Relaxed structures: HfNbO4

Biaxial strain was applied to HfNbO4 in the (100) plane. Positive strain is tensile. The atoms and the rest of the lattice relaxed, so that the only stress is the imposed one.

HfNbO4 (I41/amd), -0.75% biaxial strain in the (100) plane, relaxed in PBE (VASP):
{"group": "Imma", "cell": {"a": 4.993, "b": 5.053, "c": 10.029}, "sites": [["Hf", "4e", 0, 0.25, 0.8754], ["Nb", "4e", 0, 0.25, 0.3746], ["O", "8f", 0.247, 0, 0.5], ["O", "8g", 0.25, 0.002, 0.25]]}

HfNbO4 (I41/amd), +0.75% biaxial strain in the (100) plane, relaxed in PBE (VASP):
{"group": "Imma", "cell": {"a": 5.009, "b": 5.068, "c": 10.181}, "sites": [["Hf", "4e", 0, 0.25, 0.8754], ["Nb", "4e", 0, 0.25, 0.3746], ["O", "8f", 0.2469, 0, 0.5], ["O", "8g", 0.25, 0.0022, 0.25]]}

HfNbO4 (I41/amd), +1.5% biaxial strain in the (100) plane, relaxed in PBE (VASP):
{"group": "Imma", "cell": {"a": 4.989, "b": 5.106, "c": 10.257}, "sites": [["Hf", "4e", 0, 0.25, 0.8759], ["Nb", "4e", 0, 0.25, 0.3741], ["O", "8f", 0.2466, 0, 0.5], ["O", "8g", 0.25, 0.0019, 0.25]]}

HfNbO4 (I41/amd), +1.5% biaxial strain in the (100) plane, other dimensions held, relaxed in PBE (VASP):
{"group": "Imma", "cell": {"a": 5.03, "b": 5.106, "c": 10.257}, "sites": [["Hf", "4e", 0, 0.25, 0.8756], ["Nb", "4e", 0, 0.25, 0.3744], ["O", "8f", 0.2469, 0, 0.5], ["O", "8g", 0.25, 0.002, 0.25]]}
